Relaxed structures: Ba7Al4Ge9

In Ba7Al4Ge9, one Al atom in 8 (4-fold site) was replaced by Cd, Sn or Hg. All runs used one cell of 40 atoms, in which the atoms and the lattice relaxed.

Ba7Al4Ge9 (Fmm2), relaxed in r2SCAN:
{"group": "Fmm2", "cell": {"a": 10.392, "b": 25.769, "c": 8.712}, "sites": [["Al", "8c", 0, 0.0609, 0.6277], ["Al", "8c", 0, 0.2003, 0.8357], ["Ba", "4a", 0, 0, 0.0004], ["Ba", "8b", 0.25, 0.25, 0.0798], ["Ba", "16e", 0.2227, 0.1026, 0.3342], ["Ge", "4a", 0, 0, 0.3912], ["Ge", "8c", 0, 0.1451, 0.0679], ["Ge", "8c", 0, 0.1559, 0.5859], ["Ge", "8c", 0, 0.203, 0.3203], ["Ge", "8d", 0.1897, 0, 0.6064]]}

Ba7Al4Ge9 (Fmm2), relaxed in PBEsol:
{"group": "Fmm2", "cell": {"a": 10.219, "b": 25.528, "c": 8.58}, "sites": [["Al", "8c", 0, 0.0609, 0.629], ["Al", "8c", 0, 0.2003, 0.8368], ["Ba", "4a", 0, 0, 0.9982], ["Ba", "8b", 0.25, 0.25, 0.0798], ["Ba", "16e", 0.2239, 0.1023, 0.3356], ["Ge", "4a", 0, 0, 0.3864], ["Ge", "8c", 0, 0.1432, 0.0695], ["Ge", "8c", 0, 0.1563, 0.5833], ["Ge", "8c", 0, 0.2024, 0.3185], ["Ge", "8d", 0.1938, 0, 0.6075]]}

Ba7Al4Ge9 (Fmm2), relaxed in r2SCAN+SOC:
{"group": "Fmm2", "cell": {"a": 10.391, "b": 25.769, "c": 8.71}, "sites": [["Al", "8c", 0, 0.0608, 0.6278], ["Al", "8c", 0, 0.2003, 0.8358], ["Ba", "4a", 0, 0, 0.0005], ["Ba", "8b", 0.25, 0.25, 0.0798], ["Ba", "16e", 0.2227, 0.1026, 0.3342], ["Ge", "4a", 0, 0, 0.391], ["Ge", "8c", 0, 0.1451, 0.068], ["Ge", "8c", 0, 0.1559, 0.5858], ["Ge", "8c", 0, 0.203, 0.3203], ["Ge", "8d", 0.1897, 0, 0.6063]]}

Ba7Al4Ge9 (Fmm2), relaxed in HSE06:
{"group": "Fmm2", "cell": {"a": 10.372, "b": 25.779, "c": 8.688}, "sites": [["Al", "8c", 0, 0.0614, 0.6295], ["Al", "8c", 0, 0.2005, 0.8355], ["Ba", "4a", 0, 0, 0.9998], ["Ba", "8b", 0.25, 0.25, 0.0792], ["Ba", "16e", 0.2224, 0.1027, 0.3346], ["Ge", "4a", 0, 0, 0.3917], ["Ge", "8c", 0, 0.1446, 0.0672], ["Ge", "8c", 0, 0.1563, 0.5847], ["Ge", "8c", 0, 0.2029, 0.3194], ["Ge", "8d", 0.1896, 0, 0.6075]]}

Ba7Al4Ge9 (Fmm2), relaxed in HSE12s:
{"group": "Fmm2", "cell": {"a": 10.391, "b": 25.782, "c": 8.674}, "sites": [["Al", "8c", 0, 0.0614, 0.6287], ["Al", "8c", 0, 0.2006, 0.8356], ["Ba", "4a", 0, 0, 0.9999], ["Ba", "8b", 0.25, 0.25, 0.0795], ["Ba", "16e", 0.2227, 0.1026, 0.3346], ["Ge", "4a", 0, 0, 0.3913], ["Ge", "8c", 0, 0.1448, 0.0681], ["Ge", "8c", 0, 0.1563, 0.5845], ["Ge", "8c", 0, 0.2028, 0.3198], ["Ge", "8d", 0.189, 0, 0.6071]]}

Cd substituting for Al (4-fold site) in Ba7Al4Ge9 (Fmm2), 1 in 8, relaxed in r2SCAN:
40
Lattice="0 0.009 -8.6862 10.4186 0 0 -5.2093 -13.002 0.0132" pbc="T T T"
Ba 0 0 -8.677
Ge 5.209 -0.081 -7.706
Ba -2.304 -10.331 -7.253
Ba 2.304 -10.331 -7.253
Al 5.209 -7.789 -7.251
Al 0 -5.188 -7.254
Ba 2.891 -2.68 -7.241
Ba 7.527 -2.68 -7.241
Ge 0 -7.675 -7.113
Ge 5.209 -5.29 -7.115
Al 5.209 -11.414 -5.449
Al 0 -1.56 -5.424
Ge -3.241 -12.99 -5.263
Ge 3.241 -12.99 -5.263
Ge 5.209 -8.953 -5.087
Ge 0 -4.02 -5.094
Ba 2.609 -6.49 -5.029
Ba 7.81 -6.49 -5.029
Ge 0 -9.196 -4.935
Ge 5.209 -3.792 -4.922
Ba 5.209 -0.044 -4.347
Ge 5.209 -12.981 -3.377
Ba -2.907 -10.316 -2.894
Ba 2.907 -10.316 -2.894
Al 0 -7.731 -2.923
Al 5.209 -5.227 -2.909
Ba 2.313 -2.673 -2.891
Ba 8.106 -2.673 -2.891
Ge 5.209 -7.723 -2.783
Ge 0 -5.246 -2.807
Cd 0 -11.339 -1.156
Al 5.209 -1.624 -1.066
Ge 3.222 -0.092 -0.902
Ge 7.197 -0.092 -0.902
Ge 0 -8.802 -0.732
Ba 2.611 -6.481 -0.688
Ba 7.807 -6.481 -0.688
Ge 5.209 -4.084 -0.735
Ge 5.209 -9.221 -0.584
Ge 0 -3.781 -0.597

Cd substituting for Al (4-fold site) in Ba7Al4Ge9 (Fmm2), 1 in 8, relaxed in PBEsol:
40
Lattice="0 0.0051 -8.5637 10.2423 0 0 -5.1212 -12.8728 0.0075" pbc="T T T"
Ba 0 0.006 -8.533
Ge 5.121 -0.08 -7.558
Ba -2.284 -10.236 -7.163
Ba 2.284 -10.236 -7.163
Al 5.121 -7.707 -7.159
Al 0 -5.149 -7.163
Ba 2.826 -2.648 -7.154
Ba 7.417 -2.648 -7.154
Ge 0 -7.628 -6.996
Ge 5.121 -5.219 -7.001
Al 5.121 -11.302 -5.381
Al 0 -1.55 -5.365
Ge -3.14 -12.864 -5.206
Ge 3.14 -12.864 -5.206
Ge 5.121 -8.855 -4.997
Ba 2.564 -6.427 -4.96
Ba 7.678 -6.427 -4.96
Ge 0 -3.995 -5.007
Ge 0 -9.163 -4.879
Ge 5.121 -3.705 -4.87
Ba 5.121 -0.036 -4.266
Ge 5.121 -12.861 -3.294
Ba -2.848 -10.228 -2.868
Ba 2.848 -10.228 -2.868
Al 0 -7.662 -2.896
Al 5.121 -5.174 -2.881
Ba 2.287 -2.639 -2.869
Ba 7.956 -2.639 -2.869
Ge 0 -5.185 -2.752
Ge 5.121 -7.66 -2.732
Cd 0 -11.232 -1.136
Al 5.121 -1.605 -1.071
Ge 3.125 -0.085 -0.902
Ge 7.118 -0.085 -0.902
Ge 0 -8.718 -0.709
Ba 2.567 -6.416 -0.682
Ba 7.675 -6.416 -0.682
Ge 5.121 -4.049 -0.707
Ge 5.121 -9.17 -0.591
Ge 0 -3.701 -0.603

Cd substituting for Al (4-fold site) in Ba7Al4Ge9 (Fmm2), 1 in 8, relaxed in HSE06:
40
Lattice="0 0.0068 -8.6608 10.4048 0 0 -5.2024 -13.0126 0.01" pbc="T T T"
Ba 0 -0.001 -8.647
Ge 5.202 -0.089 -7.681
Ba -2.305 -10.336 -7.233
Ba 2.305 -10.336 -7.233
Al 5.202 -7.79 -7.23
Al 0 -5.2 -7.234
Ba 2.891 -2.684 -7.226
Ba 7.514 -2.684 -7.226
Ge 0 -7.685 -7.086
Ge 5.202 -5.292 -7.09
Al 5.202 -11.413 -5.457
Al 0 -1.574 -5.415
Ge -3.236 -13.003 -5.261
Ge 3.236 -13.003 -5.261
Ge 5.202 -8.953 -5.066
Ge 0 -4.033 -5.074
Ba 2.606 -6.495 -5.012
Ba 7.799 -6.495 -5.012
Ge 0 -9.214 -4.92
Ge 5.202 -3.786 -4.906
Ba 5.202 -0.048 -4.332
Ge 5.202 -12.992 -3.374
Ba -2.914 -10.323 -2.892
Ba 2.914 -10.323 -2.892
Al 0 -7.732 -2.916
Al 5.202 -5.238 -2.902
Ba 2.306 -2.678 -2.886
Ba 8.099 -2.678 -2.886
Ge 5.202 -7.732 -2.77
Ge 0 -5.248 -2.795
Cd 0 -11.341 -1.142
Al 5.202 -1.636 -1.075
Ge 3.217 -0.095 -0.912
Ge 7.188 -0.095 -0.912
Ge 0 -8.801 -0.724
Ba 2.608 -6.487 -0.685
Ba 7.797 -6.487 -0.685
Ge 5.202 -4.095 -0.727
Ge 5.202 -9.239 -0.577
Ge 0 -3.774 -0.593

Cd substituting for Al (4-fold site) in Ba7Al4Ge9 (Fmm2), 1 in 8, relaxed in HSE12s:
40
Lattice="0 0.0067 -8.6488 10.4255 0 0 -5.2128 -13.0148 0.0098" pbc="T T T"
Ba 0 -0.003 -8.635
Ge 5.213 -0.09 -7.67
Ba -2.311 -10.34 -7.221
Ba 2.311 -10.34 -7.221
Al 5.213 -7.788 -7.221
Al 0 -5.202 -7.224
Ba 2.893 -2.683 -7.215
Ba 7.532 -2.683 -7.215
Ge 0 -7.685 -7.078
Ge 5.213 -5.292 -7.084
Al 5.213 -11.414 -5.442
Al 0 -1.576 -5.405
Ge -3.249 -13.005 -5.251
Ge 3.249 -13.005 -5.251
Ge 5.213 -8.953 -5.058
Ge 0 -4.034 -5.065
Ba 2.611 -6.495 -5.006
Ba 7.815 -6.495 -5.006
Ge 0 -9.208 -4.918
Ge 5.213 -3.793 -4.906
Ba 5.213 -0.053 -4.329
Ge 5.213 -12.995 -3.368
Ba -2.918 -10.329 -2.888
Ba 2.918 -10.329 -2.888
Al 0 -7.73 -2.911
Al 5.213 -5.242 -2.898
Ba 2.313 -2.676 -2.881
Ba 8.112 -2.676 -2.881
Ge 5.213 -7.735 -2.77
Ge 0 -5.248 -2.793
Cd 0 -11.34 -1.141
Al 5.213 -1.638 -1.069
Ge 3.228 -0.096 -0.906
Ge 7.197 -0.096 -0.906
Ge 0 -8.8 -0.72
Ba 2.612 -6.488 -0.685
Ba 7.813 -6.488 -0.685
Ge 5.213 -4.097 -0.724
Ge 5.213 -9.234 -0.584
Ge 0 -3.781 -0.599

Sn substituting for Al (4-fold site) in Ba7Al4Ge9 (Fmm2), 1 in 8, relaxed in r2SCAN:
40
Lattice="0 -0.0052 -8.7254 10.4272 0 0 -5.2136 -12.9317 -0.0076" pbc="T T T"
Ge 5.214 -0.034 -7.782
Ba -2.299 -10.297 -7.299
Ba 2.299 -10.297 -7.299
Al 5.214 -7.767 -7.292
Al 0 -5.164 -7.293
Ba 2.909 -2.665 -7.277
Ba 7.518 -2.665 -7.277
Ge 5.214 -5.276 -7.15
Ge 0 -7.639 -7.1
Al 5.214 -11.361 -5.498
Al 0 -1.584 -5.44
Ge 1.96 -0.008 -5.317
Ge 8.468 -0.008 -5.317
Ge 5.214 -8.907 -5.115
Ba 2.617 -6.463 -5.05
Ba 7.81 -6.463 -5.05
Ge 0 -4.037 -5.107
Ge 0 -9.17 -4.956
Ge 5.214 -3.771 -4.954
Ba 5.214 -0.048 -4.45
Ge 0 -0.002 -3.415
Ba -2.932 -10.295 -2.936
Ba 2.932 -10.295 -2.936
Al 0 -7.725 -2.923
Al 5.214 -5.184 -2.923
Ba 2.338 -2.65 -2.915
Ba 8.09 -2.65 -2.915
Ge 5.214 -7.682 -2.794
Ge 0 -5.235 -2.791
Sn 0 -11.293 -1.41
Al 5.214 -1.596 -1.138
Ge 3.167 -0.078 -0.823
Ge 7.26 -0.078 -0.823
Ge 0 -8.752 -0.673
Ba 2.622 -6.448 -0.691
Ba 7.805 -6.448 -0.691
Ge 5.214 -4.04 -0.742
Ge 5.214 -9.177 -0.594
Ge 0 -3.75 -0.599
Ba 5.214 -12.926 -0.013

Sn substituting for Al (4-fold site) in Ba7Al4Ge9 (Fmm2), 1 in 8, relaxed in PBEsol:
40
Lattice="0 -0.0109 -8.6033 10.2555 0 0 -5.1277 -12.7967 -0.016" pbc="T T T"
Ba 5.128 -12.796 -8.611
Ge 5.128 -0.036 -7.643
Ba -2.276 -10.196 -7.21
Ba 2.276 -10.196 -7.21
Al 5.128 -7.686 -7.201
Al 0 -5.122 -7.201
Ba 2.84 -2.636 -7.191
Ba 7.415 -2.636 -7.191
Ge 0 -7.59 -6.967
Ge 5.128 -5.203 -7.037
Al 5.128 -11.241 -5.447
Al 0 -1.573 -5.396
Ge 1.972 -0.01 -5.253
Ge 8.284 -0.01 -5.253
Ge 5.128 -8.803 -5.024
Ba 2.574 -6.399 -4.98
Ba 7.681 -6.399 -4.98
Ge 0 -4.011 -5.02
Ge 0 -9.15 -4.885
Ge 5.128 -3.681 -4.901
Ba 5.128 -0.048 -4.367
Ge 0 -0.011 -3.336
Ba -2.882 -10.199 -2.914
Ba 2.882 -10.199 -2.914
Al 0 -7.657 -2.894
Al 5.128 -5.13 -2.894
Ba 2.304 -2.62 -2.895
Ba 7.951 -2.62 -2.895
Ge 5.128 -7.618 -2.742
Ge 0 -5.173 -2.74
Sn 0 -11.157 -1.387
Al 5.128 -1.583 -1.141
Ge 3.083 -0.075 -0.838
Ge 7.172 -0.075 -0.838
Ba 2.578 -6.382 -0.685
Ba 7.677 -6.382 -0.685
Ge 5.128 -4.01 -0.712
Ge 5.128 -9.131 -0.597
Ge 0 -8.641 -0.643
Ge 0 -3.665 -0.604

Sn substituting for Al (4-fold site) in Ba7Al4Ge9 (Fmm2), 1 in 8, relaxed in HSE06:
40
Lattice="0 -0.0062 -8.7029 10.4109 0 0 -5.2054 -12.9276 -0.0091" pbc="T T T"
Ge 5.205 -0.041 -7.763
Ba -2.288 -10.296 -7.287
Ba 2.288 -10.296 -7.287
Al 5.205 -7.76 -7.272
Al 0 -5.172 -7.276
Ba 2.919 -2.662 -7.268
Ba 7.492 -2.662 -7.268
Ge 0 -7.644 -7.073
Ge 5.205 -5.273 -7.127
Al 5.205 -11.341 -5.488
Al 0 -1.602 -5.424
Ge 1.949 -0.009 -5.328
Ge 8.462 -0.009 -5.328
Ge 5.205 -8.891 -5.091
Ge 0 -4.053 -5.086
Ba 2.614 -6.461 -5.032
Ba 7.797 -6.461 -5.032
Ge 0 -9.185 -4.934
Ge 5.205 -3.759 -4.936
Ba 5.205 -0.043 -4.437
Ge 0 -0.003 -3.408
Ba -2.927 -10.294 -2.93
Ba 2.927 -10.294 -2.93
Al 0 -7.721 -2.913
Al 5.205 -5.187 -2.911
Ba 2.341 -2.648 -2.909
Ba 8.069 -2.648 -2.909
Ge 5.205 -7.686 -2.778
Ge 0 -5.229 -2.777
Sn 0 -11.283 -1.412
Al 5.205 -1.597 -1.179
Ge 3.155 -0.07 -0.817
Ge 7.256 -0.07 -0.817
Ge 0 -8.746 -0.666
Ba 2.619 -6.446 -0.685
Ba 7.792 -6.446 -0.685
Ge 5.205 -4.041 -0.732
Ge 5.205 -9.188 -0.586
Ge 0 -3.738 -0.595
Ba 5.205 -12.925 -0.01

Sn substituting for Al (4-fold site) in Ba7Al4Ge9 (Fmm2), 1 in 8, relaxed in HSE12s:
40
Lattice="0 -0.0063 -8.6949 10.4267 0 0 -5.2134 -12.9291 -0.0093" pbc="T T T"
Ge 5.213 -0.038 -7.756
Ba -2.298 -10.296 -7.277
Ba 2.298 -10.296 -7.277
Al 5.213 -7.757 -7.266
Al 0 -5.176 -7.268
Ba 2.915 -2.662 -7.258
Ba 7.512 -2.662 -7.258
Ge 0 -7.647 -7.069
Ge 5.213 -5.27 -7.123
Al 5.213 -11.343 -5.484
Al 0 -1.601 -5.421
Ge 1.949 -0.009 -5.314
Ge 8.477 -0.009 -5.314
Ge 5.213 -8.892 -5.086
Ge 0 -4.052 -5.08
Ba 2.617 -6.462 -5.03
Ba 7.809 -6.462 -5.03
Ge 0 -9.181 -4.934
Ge 5.213 -3.765 -4.937
Ba 5.213 -0.042 -4.43
Ge 0 -0.003 -3.405
Ba -2.93 -10.296 -2.929
Ba 2.93 -10.296 -2.929
Al 0 -7.72 -2.912
Al 5.213 -5.191 -2.91
Ba 2.343 -2.648 -2.908
Ba 8.084 -2.648 -2.908
Ge 5.213 -7.687 -2.779
Ge 0 -5.231 -2.778
Sn 0 -11.281 -1.405
Al 5.213 -1.601 -1.16
Ge 3.169 -0.072 -0.821
Ge 7.257 -0.072 -0.821
Ge 0 -8.747 -0.665
Ba 2.622 -6.447 -0.687
Ba 7.805 -6.447 -0.687
Ge 5.213 -4.046 -0.73
Ge 5.213 -9.182 -0.592
Ge 0 -3.745 -0.599
Ba 5.213 -12.924 -0.01

Hg substituting for Al (4-fold site) in Ba7Al4Ge9 (Fmm2), 1 in 8, relaxed in r2SCAN:
40
Lattice="0 0.0179 -8.6822 10.4087 0 0 -5.2043 -13.0181 0.0265" pbc="T T T"
Ba 0 0.003 -8.671
Ge 5.204 -0.072 -7.708
Ba -2.291 -10.343 -7.253
Ba 2.291 -10.343 -7.253
Al 5.204 -7.797 -7.238
Al 0 -5.185 -7.244
Ba 2.887 -2.684 -7.222
Ba 7.522 -2.684 -7.222
Ge 0 -7.671 -7.101
Ge 5.204 -5.297 -7.099
Al 5.204 -11.42 -5.428
Al 0 -1.555 -5.423
Ge -3.237 -12.998 -5.249
Ge 3.237 -12.998 -5.249
Ge 5.204 -8.96 -5.074
Ge 0 -4.016 -5.084
Ba 2.607 -6.493 -5.019
Ba 7.801 -6.493 -5.019
Ge 0 -9.187 -4.94
Ge 5.204 -3.795 -4.907
Ba 5.204 -0.032 -4.323
Ge 5.204 -12.987 -3.361
Ba -2.887 -10.327 -2.878
Ba 2.887 -10.327 -2.878
Al 0 -7.724 -2.925
Al 5.204 -5.237 -2.897
Ba 2.311 -2.672 -2.886
Ba 8.098 -2.672 -2.886
Ge 5.204 -7.734 -2.775
Ge 0 -5.241 -2.795
Hg 0 -11.326 -1.229
Al 5.204 -1.651 -1.063
Ge 3.233 -0.101 -0.882
Ge 7.175 -0.101 -0.882
Ge 0 -8.794 -0.734
Ba 2.611 -6.485 -0.679
Ba 7.798 -6.485 -0.679
Ge 5.204 -4.103 -0.718
Ge 5.204 -9.234 -0.579
Ge 0 -3.78 -0.586

Hg substituting for Al (4-fold site) in Ba7Al4Ge9 (Fmm2), 1 in 8, relaxed in PBEsol:
40
Lattice="0 0.0129 -8.5609 10.2331 0 0 -5.1166 -12.8851 0.0189" pbc="T T T"
Ba 0 0.006 -8.532
Ge 5.117 -0.073 -7.559
Ba -2.277 -10.245 -7.161
Ba 2.277 -10.245 -7.161
Al 0 -5.146 -7.157
Al 5.117 -7.713 -7.148
Ba 2.823 -2.651 -7.139
Ba 7.411 -2.651 -7.139
Ge 0 -7.625 -6.986
Ge 5.117 -5.225 -6.987
Al 5.117 -11.307 -5.366
Al 0 -1.546 -5.365
Ge -3.136 -12.871 -5.195
Ge 3.136 -12.871 -5.195
Ge 5.117 -8.861 -4.988
Ba 2.563 -6.43 -4.951
Ba 7.67 -6.43 -4.951
Ge 0 -3.993 -5
Ge 0 -9.158 -4.882
Ge 5.117 -3.705 -4.858
Ba 5.117 -0.025 -4.244
Ge 5.117 -12.865 -3.283
Ba -2.833 -10.237 -2.853
Ba 2.833 -10.237 -2.853
Al 0 -7.655 -2.9
Al 5.117 -5.18 -2.872
Ba 2.284 -2.637 -2.867
Ba 7.949 -2.637 -2.867
Ge 5.117 -7.667 -2.726
Ge 0 -5.179 -2.743
Hg 0 -11.216 -1.185
Al 5.117 -1.629 -1.069
Ge 3.134 -0.092 -0.885
Ge 7.099 -0.092 -0.885
Ge 0 -8.706 -0.71
Ba 2.569 -6.418 -0.676
Ba 7.664 -6.418 -0.676
Ge 5.117 -4.065 -0.692
Ge 5.117 -9.179 -0.586
Ge 0 -3.697 -0.594

Hg substituting for Al (4-fold site) in Ba7Al4Ge9 (Fmm2), 1 in 8, relaxed in r2SCAN+SOC:
40
Lattice="0 0.0186 -8.6793 10.4057 0 0 -5.2028 -13.0135 0.0276" pbc="T T T"
Ba 0 0.001 -8.668
Ge 5.203 -0.071 -7.703
Ba -2.295 -10.34 -7.249
Ba 2.295 -10.34 -7.249
Al 5.203 -7.793 -7.236
Al 0 -5.184 -7.244
Ba 2.886 -2.68 -7.219
Ba 7.52 -2.68 -7.219
Ge 0 -7.672 -7.103
Ge 5.203 -5.294 -7.097
Al 5.203 -11.417 -5.423
Al 0 -1.554 -5.423
Ge -3.234 -12.994 -5.243
Ge 3.234 -12.994 -5.243
Ge 5.203 -8.958 -5.072
Ge 0 -4.015 -5.083
Ba 2.607 -6.491 -5.018
Ba 7.799 -6.491 -5.018
Ge 0 -9.183 -4.943
Ge 5.203 -3.793 -4.907
Ba 5.203 -0.021 -4.314
Ge 5.203 -12.985 -3.356
Ba -2.882 -10.324 -2.873
Ba 2.882 -10.324 -2.873
Al 0 -7.721 -2.927
Al 5.203 -5.236 -2.897
Ba 2.311 -2.671 -2.887
Ba 8.095 -2.671 -2.887
Ge 5.203 -7.732 -2.774
Ge 0 -5.239 -2.794
Hg 0 -11.323 -1.201
Al 5.203 -1.651 -1.063
Ge 3.235 -0.096 -0.888
Ge 7.17 -0.096 -0.888
Ge 0 -8.797 -0.739
Ba 2.611 -6.483 -0.68
Ba 7.795 -6.483 -0.68
Ge 5.203 -4.102 -0.718
Ge 5.203 -9.231 -0.579
Ge 0 -3.777 -0.586

Hg substituting for Al (4-fold site) in Ba7Al4Ge9 (Fmm2), 1 in 8, relaxed in HSE06:
40
Lattice="0 0.0163 -8.6562 10.3961 0 0 -5.1981 -13.0233 0.024" pbc="T T T"
Ba 0 -0.002 -8.64
Ge 5.198 -0.079 -7.679
Ba -2.298 -10.343 -7.229
Ba 2.298 -10.343 -7.229
Al 5.198 -7.793 -7.217
Al 0 -5.195 -7.226
Ba 2.887 -2.685 -7.208
Ba 7.509 -2.685 -7.208
Ge 0 -7.681 -7.078
Ge 5.198 -5.295 -7.075
Al 5.198 -11.416 -5.429
Al 0 -1.57 -5.416
Ge -3.232 -13.007 -5.245
Ge 3.232 -13.007 -5.245
Ge 5.198 -8.956 -5.054
Ge 0 -4.03 -5.065
Ba 2.605 -6.495 -5.001
Ba 7.791 -6.495 -5.001
Ge 0 -9.206 -4.926
Ge 5.198 -3.785 -4.892
Ba 5.198 -0.031 -4.304
Ge 5.198 -12.996 -3.356
Ba -2.894 -10.329 -2.874
Ba 2.894 -10.329 -2.874
Al 0 -7.723 -2.919
Al 5.198 -5.245 -2.891
Ba 2.304 -2.676 -2.882
Ba 8.093 -2.676 -2.882
Ge 5.198 -7.74 -2.763
Ge 0 -5.242 -2.784
Hg 0 -11.326 -1.183
Al 5.198 -1.659 -1.071
Ge 3.229 -0.099 -0.899
Ge 7.167 -0.099 -0.899
Ge 0 -8.794 -0.73
Ba 2.608 -6.488 -0.677
Ba 7.788 -6.488 -0.677
Ge 5.198 -4.111 -0.712
Ge 5.198 -9.248 -0.572
Ge 0 -3.769 -0.582

Hg substituting for Al (4-fold site) in Ba7Al4Ge9 (Fmm2), 1 in 8, relaxed in HSE12s:
40
Lattice="0 0.0158 -8.644 10.4169 0 0 -5.2085 -13.0246 0.0233" pbc="T T T"
Ba 0 -0.003 -8.628
Ge 5.208 -0.082 -7.667
Ba -2.305 -10.346 -7.217
Ba 2.305 -10.346 -7.217
Al 5.208 -7.79 -7.208
Al 0 -5.198 -7.216
Ba 2.89 -2.684 -7.198
Ba 7.527 -2.684 -7.198
Ge 0 -7.682 -7.071
Ge 5.208 -5.295 -7.068
Al 5.208 -11.417 -5.416
Al 0 -1.571 -5.404
Ge -3.245 -13.008 -5.235
Ge 3.245 -13.008 -5.235
Ge 0 -4.031 -5.056
Ge 5.208 -8.956 -5.045
Ba 2.61 -6.496 -4.997
Ba 7.807 -6.496 -4.997
Ge 0 -9.201 -4.924
Ge 5.208 -3.792 -4.892
Ba 5.208 -0.034 -4.301
Ge 5.208 -12.998 -3.351
Ba -2.898 -10.333 -2.87
Ba 2.898 -10.333 -2.87
Al 0 -7.722 -2.915
Al 5.208 -5.248 -2.888
Ba 2.312 -2.675 -2.878
Ba 8.105 -2.675 -2.878
Ge 5.208 -7.741 -2.762
Ge 0 -5.242 -2.783
Hg 0 -11.324 -1.177
Al 5.208 -1.66 -1.065
Ge 3.242 -0.099 -0.895
Ge 7.175 -0.099 -0.895
Ge 0 -8.793 -0.727
Ba 2.613 -6.488 -0.678
Ba 7.804 -6.488 -0.678
Ge 5.208 -4.113 -0.71
Ge 5.208 -9.241 -0.579
Ge 0 -3.776 -0.589
